Relaxed structures: BaSrPb2O6

In BaSrPb2O6, every Pb atom was replaced by Zr, Nb or Hf. Each began in the structure of BaSrPb2O6, and the atoms and the lattice relaxed within its symmetry.

BaSrPb2O6 (P4/mmm), unstable to distortion according to a learned potential, relaxed in PBEsol (Quantum ESPRESSO):
{"group": "P4/mmm", "cell": {"a": 6.015, "c": 4.251}, "sites": [["Ba", "1b", 0, 0, 0.5], ["O", "2e", 0, 0.5, 0.5], ["O", "4j", 0.255, 0.255, 0], ["Pb", "2f", 0, 0.5, 0], ["Sr", "1d", 0.5, 0.5, 0.5]]}

BaSrNb2O6 (P4/mmm), relaxed in PBEsol (Quantum ESPRESSO):
{"group": "P4/mmm", "cell": {"a": 5.728, "c": 4.041}, "sites": [["Ba", "1b", 0, 0, 0.5], ["Nb", "2f", 0, 0.5, 0], ["O", "2e", 0, 0.5, 0.5], ["O", "4j", 0.254, 0.254, 0], ["Sr", "1d", 0.5, 0.5, 0.5]]}

BaSrNb2O6 (P4/mmm), held on the lattice of BaSrPb2O6, relaxed in PBEsol (Quantum ESPRESSO):
{"group": "P4/mmm", "cell": {"a": 6.015, "c": 4.251}, "sites": [["Ba", "1b", 0, 0, 0.5], ["Nb", "2f", 0, 0.5, 0], ["O", "2e", 0, 0.5, 0.5], ["O", "4j", 0.2525, 0.2525, 0], ["Sr", "1d", 0.5, 0.5, 0.5]]}
